Hexagonal WTi3Te8 from first principles

This crystal was modelled from WMo3Te8 (P-6m2; itself made from MoTe2 by substitution) by replacing Mo by Ti.

Structure relaxed by rVV10 in our DFT code. Also run on that structure: the hybrid HSE06 (our DFT code).

Computing times, on virtual CPUs of a shared Intel Xeon (Granite Rapids) server
Method | k-points | One run
rVV10 (our DFT code) | 10×10×1 | 2.9 min on 2 CPUs
r2SCAN (VASP) | 10×10×1 | not given
HSE06 (our DFT code) | 5×5×1 | 5.4 min on 2 CPUs
One run is the wall time to compute the 12-atom cell from scratch, at fixed geometry with those k-points, plus any analysis of its bands, orbitals and charges, which differs between methods.

Spin-orbit coupling is left out of the properties listed below, though the crystal holds Te and W. The geometry comes from the rVV10 functional, which tends to make lattice constants too large, by up to about 3%.

The crystal is hexagonal, P-6m2 (No. 187), with a = 3.746 Å, c = 27.714 Å. Its sites are Ti 1e (2/3, 1/3, 0), 2g (0, 0, 0.2503); Te 2i (2/3, 1/3, 0.1857), 2g (0, 0, 0.0647), 2i (2/3, 1/3, 0.3151), 2g (0, 0, 0.4360); W 1f (2/3, 1/3, 1/2). Ti has 6 Te at 2.81 Å.

Band gap (eV): rVV10 gives 0.00, HSE06 gives 0.17
Formation energy (eV/atom): rVV10 gives −0.387
Volume per atom (Å³): rVV10 gives 28.06
Bulk modulus (GPa): rVV10 gives 36
Shear modulus (GPa): rVV10 gives 17
Highest TO phonon at Γ (cm⁻¹): rVV10 gives 264

It has no band gap in rVV10.

At 0 K, rVV10 finds no imaginary vibration at the zone centre.